Relaxed structures: CdSe

A uniaxial stress strained CdSe along [111]. Positive strain is tensile. The atoms and the rest of the lattice relaxed, so that the only stress is the imposed one.

CdSe (F-43m), relaxed in OFR2 (VASP):
{"group": "F-43m", "cell": {"a": 6.091}, "sites": [["Cd", "4a", 0, 0, 0], ["Se", "4c", 0.25, 0.25, 0.25]]}

CdSe (F-43m), +0.75% uniaxial strain along [111], relaxed in HSE06 (VASP):
{"group": "R3m", "cell": {"a": 4.338, "c": 10.729}, "sites": [["Cd", "3a", 0, 0, 0.9994], ["Se", "3a", 0, 0, 0.7506]]}

CdSe (F-43m), +0.75% uniaxial strain along [111], relaxed in PBEsol (GPAW):
{"group": "R3m", "cell": {"a": 4.284, "c": 10.598}, "sites": [["Cd", "3a", 0, 0, 0.9993], ["Se", "3a", 0, 0, 0.7507]]}

CdSe (F-43m), +0.75% uniaxial strain along [111], relaxed in r2SCAN (VASP):
{"group": "R3m", "cell": {"a": 4.33, "c": 10.711}, "sites": [["Cd", "3a", 0, 0, 0.0007], ["Se", "3a", 0, 0, 0.2493]]}

CdSe (F-43m), +0.75% uniaxial strain along [111], relaxed in OFR2 (VASP):
{"group": "R3m", "cell": {"a": 4.297, "c": 10.629}, "sites": [["Cd", "3a", 0, 0, 0.0007], ["Se", "3a", 0, 0, 0.2493]]}

CdSe (F-43m), +1.5% uniaxial strain along [111], relaxed in HSE06 (VASP):
{"group": "R3m", "cell": {"a": 4.329, "c": 10.808}, "sites": [["Cd", "3a", 0, 0, 0.9988], ["Se", "3a", 0, 0, 0.7512]]}

CdSe (F-43m), +1.5% uniaxial strain along [111], relaxed in PBEsol (GPAW):
{"group": "R3m", "cell": {"a": 4.275, "c": 10.677}, "sites": [["Cd", "3a", 0, 0, 0.9987], ["Se", "3a", 0, 0, 0.7513]]}

CdSe (F-43m), +1.5% uniaxial strain along [111], relaxed in OFR2 (VASP):
{"group": "R3m", "cell": {"a": 4.287, "c": 10.708}, "sites": [["Cd", "3a", 0, 0, 0.9986], ["Se", "3a", 0, 0, 0.7514]]}

CdSe (F-43m), +2.25% uniaxial strain along [111], relaxed in HSE06 (VASP):
{"group": "R3m", "cell": {"a": 4.319, "c": 10.888}, "sites": [["Cd", "3a", 0, 0, 0.9982], ["Se", "3a", 0, 0, 0.7518]]}

CdSe (F-43m), +2.25% uniaxial strain along [111], relaxed in PBEsol (GPAW):
{"group": "R3m", "cell": {"a": 4.265, "c": 10.756}, "sites": [["Cd", "3a", 0, 0, 0.002], ["Se", "3a", 0, 0, 0.248]]}

CdSe (F-43m), +2.25% uniaxial strain along [111], relaxed in r2SCAN (VASP):
{"group": "R3m", "cell": {"a": 4.31, "c": 10.871}, "sites": [["Cd", "3a", 0, 0, 0.002], ["Se", "3a", 0, 0, 0.248]]}

CdSe (F-43m), +2.25% uniaxial strain along [111], relaxed in OFR2 (VASP):
{"group": "R3m", "cell": {"a": 4.277, "c": 10.787}, "sites": [["Cd", "3a", 0, 0, 0.002], ["Se", "3a", 0, 0, 0.248]]}

CdSe (F-43m), +2.25% uniaxial strain along [111], other dimensions held, relaxed in HSE06 (VASP):
{"group": "R3m", "cell": {"a": 4.347, "c": 10.888}, "sites": [["Cd", "3a", 0, 0, 0.0014], ["Se", "3a", 0, 0, 0.2486]]}

CdSe (F-43m), +2.25% uniaxial strain along [111], other dimensions held, relaxed in PBEsol (GPAW):
{"group": "R3m", "cell": {"a": 4.294, "c": 10.756}, "sites": [["Cd", "3a", 0, 0, 0.9985], ["Se", "3a", 0, 0, 0.7515]]}

CdSe (F-43m), +2.25% uniaxial strain along [111], other dimensions held, relaxed in r2SCAN (VASP):
{"group": "R3m", "cell": {"a": 4.34, "c": 10.871}, "sites": [["Cd", "3a", 0, 0, 0.9986], ["Se", "3a", 0, 0, 0.7514]]}

CdSe (F-43m), +2.25% uniaxial strain along [111], other dimensions held, relaxed in OFR2 (VASP):
{"group": "R3m", "cell": {"a": 4.307, "c": 10.787}, "sites": [["Cd", "3a", 0, 0, 0.9985], ["Se", "3a", 0, 0, 0.7515]]}
